Relaxed structures: Cu3Mg

In Cu3Mg at 2 GPa, every Mg atom was replaced by Al or Sn. Each began in the structure of Cu3Mg, and the atoms and the lattice relaxed at 2 GPa within its symmetry.

Cu3Mg (P-3m1), at 2 GPa, relaxed in LDA (VASP):
{"group": "P-3m1", "cell": {"a": 2.649, "c": 8.185}, "sites": [["Cu", "1a", 0, 0, 0], ["Cu", "2d", "1/3", "2/3", 0.2363], ["Mg", "1b", 0, 0, 0.5]]}

Cu3Al (P-3m1), at 2 GPa, relaxed in LDA (VASP):
{"group": "P-3m1", "cell": {"a": 2.602, "c": 8.005}, "sites": [["Al", "1b", 0, 0, 0.5], ["Cu", "1a", 0, 0, 0], ["Cu", "2d", "1/3", "2/3", 0.2462]]}

Cu3Sn (P-3m1), at 2 GPa, relaxed in LDA (VASP):
{"group": "P-3m1", "cell": {"a": 2.944, "c": 7.626}, "sites": [["Cu", "1a", 0, 0, 0], ["Cu", "2d", "1/3", "2/3", 0.2249], ["Sn", "1b", 0, 0, 0.5]]}
